Relaxed structures: GaAlNP

In GaAlNP, every Ga atom was replaced by B or Sb. Each began in the structure of GaAlNP, and the atoms and the lattice relaxed within its symmetry.

GaAlNP (P3m1), relaxed in PBEsol (VASP):
{"group": "P3m1", "cell": {"a": 3.48, "c": 11.614}, "sites": [["Al", "1a", 0, 0, 0.0244], ["Al", "1b", "1/3", "2/3", 0.2277], ["Ga", "1a", 0, 0, 0.5193], ["Ga", "1b", "1/3", "2/3", 0.7345], ["N", "1a", 0, 0, 0.1878], ["N", "1a", 0, 0, 0.6876], ["P", "1b", "1/3", "2/3", 0.4317], ["P", "1b", "1/3", "2/3", 0.9369]]}

GaAlNP (P3m1), relaxed in LDA (CP2K):
{"group": "P3m1", "cell": {"a": 3.457, "c": 11.534}, "sites": [["Al", "1a", 0, 0, 0.0241], ["Al", "1b", "1/3", "2/3", 0.2276], ["Ga", "1a", 0, 0, 0.519], ["Ga", "1b", "1/3", "2/3", 0.7352], ["N", "1a", 0, 0, 0.1871], ["N", "1a", 0, 0, 0.6879], ["P", "1b", "1/3", "2/3", 0.4313], ["P", "1b", "1/3", "2/3", 0.9378]]}

BAlNP (P3m1), unstable to distortion according to a learned potential, relaxed in PBEsol (VASP):
{"group": "P3m1", "cell": {"a": 3.098, "c": 11.017}, "sites": [["Al", "1a", 0, 0, 0.02], ["Al", "1b", "1/3", "2/3", 0.2482], ["B", "1a", 0, 0, 0.5318], ["B", "1b", "1/3", "2/3", 0.7205], ["N", "1a", 0, 0, 0.1903], ["N", "1a", 0, 0, 0.6771], ["P", "1b", "1/3", "2/3", 0.4642], ["P", "1b", "1/3", "2/3", 0.8979]]}

SbAlNP (P3m1), unstable to distortion according to a learned potential, relaxed in PBEsol (VASP):
{"group": "P3m1", "cell": {"a": 3.343, "c": 15.449}, "sites": [["Al", "1a", 0, 0, 0.0686], ["Al", "1b", "1/3", "2/3", 0.2223], ["N", "1a", 0, 0, 0.1925], ["N", "1a", 0, 0, 0.6751], ["P", "1b", "1/3", "2/3", 0.378], ["P", "1b", "1/3", "2/3", 0.9861], ["Sb", "1a", 0, 0, 0.4863], ["Sb", "1b", "1/3", "2/3", 0.7411]]}

SbAlNP (P3m1), unstable to distortion according to a learned potential, relaxed in r2SCAN (VASP):
{"group": "P3m1", "cell": {"a": 3.416, "c": 15.739}, "sites": [["Al", "1a", 0, 0, 0.0705], ["Al", "1b", "1/3", "2/3", 0.2143], ["N", "1a", 0, 0, 0.1929], ["N", "1a", 0, 0, 0.687], ["P", "1b", "1/3", "2/3", 0.3705], ["P", "1b", "1/3", "2/3", 0.9982], ["Sb", "1a", 0, 0, 0.4697], ["Sb", "1b", "1/3", "2/3", 0.747]]}

SbAlNP (P3m1), unstable to distortion according to a learned potential, relaxed in LDA (CP2K):
{"group": "P3m1", "cell": {"a": 3.342, "c": 15.113}, "sites": [["Al", "1a", 0, 0, 0.0666], ["Al", "1b", "1/3", "2/3", 0.2215], ["N", "1a", 0, 0, 0.1923], ["N", "1a", 0, 0, 0.6733], ["P", "1b", "1/3", "2/3", 0.3799], ["P", "1b", "1/3", "2/3", 0.985], ["Sb", "1a", 0, 0, 0.4892], ["Sb", "1b", "1/3", "2/3", 0.7422]]}

SbAlNP (P3m1), held on the lattice of GaAlNP, relaxed in PBEsol (VASP):
{"group": "P3m1", "cell": {"a": 3.479, "c": 11.619}, "sites": [["Al", "1a", 0, 0, 0.0207], ["Al", "1b", "1/3", "2/3", 0.1888], ["N", "1a", 0, 0, 0.1801], ["N", "1a", 0, 0, 0.7851], ["P", "1b", "1/3", "2/3", 0.3869], ["P", "1b", "1/3", "2/3", 0.9502], ["Sb", "1a", 0, 0, 0.5121], ["Sb", "1b", "1/3", "2/3", 0.7262]]}
